Relaxed structures: TaNb2N3

In TaNb2N3, every Nb atom was replaced by V, Hf or W. Each began in the structure of TaNb2N3, and the atoms and the lattice relaxed within its symmetry.

TaHf2N3 (P-6m2), relaxed in PBEsol:
{"group": "P-6m2", "cell": {"a": 3.009, "c": 8.647}, "sites": [["Hf", "2i", "2/3", "1/3", 0.1675], ["N", "1c", "1/3", "2/3", 0], ["N", "2h", "1/3", "2/3", 0.3408], ["Ta", "1f", "2/3", "1/3", 0.5]]}

TaHf2N3 (P-6m2), relaxed in r2SCAN:
{"group": "P-6m2", "cell": {"a": 3.027, "c": 8.685}, "sites": [["Hf", "2i", "2/3", "1/3", 0.1675], ["N", "1c", "1/3", "2/3", 0], ["N", "2h", "1/3", "2/3", 0.3403], ["Ta", "1f", "2/3", "1/3", 0.5]]}

TaW2N3 (P-6m2), relaxed in PBEsol:
{"group": "P-6m2", "cell": {"a": 2.875, "c": 8.587}, "sites": [["N", "1c", "1/3", "2/3", 0], ["N", "2h", "1/3", "2/3", 0.331], ["Ta", "1f", "2/3", "1/3", 0.5], ["W", "2i", "2/3", "1/3", 0.1651]]}

TaHf2N3 (P-6m2), held on the lattice of TaNb2N3, relaxed in PBEsol:
{"group": "P-6m2", "cell": {"a": 2.931, "c": 8.588}, "sites": [["Hf", "2i", "2/3", "1/3", 0.1674], ["N", "1c", "1/3", "2/3", 0], ["N", "2h", "1/3", "2/3", 0.3403], ["Ta", "1f", "2/3", "1/3", 0.5]]}

TaHf2N3 (P-6m2), held on the lattice of TaNb2N3, relaxed in r2SCAN:
{"group": "P-6m2", "cell": {"a": 2.947, "c": 8.641}, "sites": [["Hf", "2i", "2/3", "1/3", 0.1674], ["N", "1c", "1/3", "2/3", 0], ["N", "2h", "1/3", "2/3", 0.3399], ["Ta", "1f", "2/3", "1/3", 0.5]]}
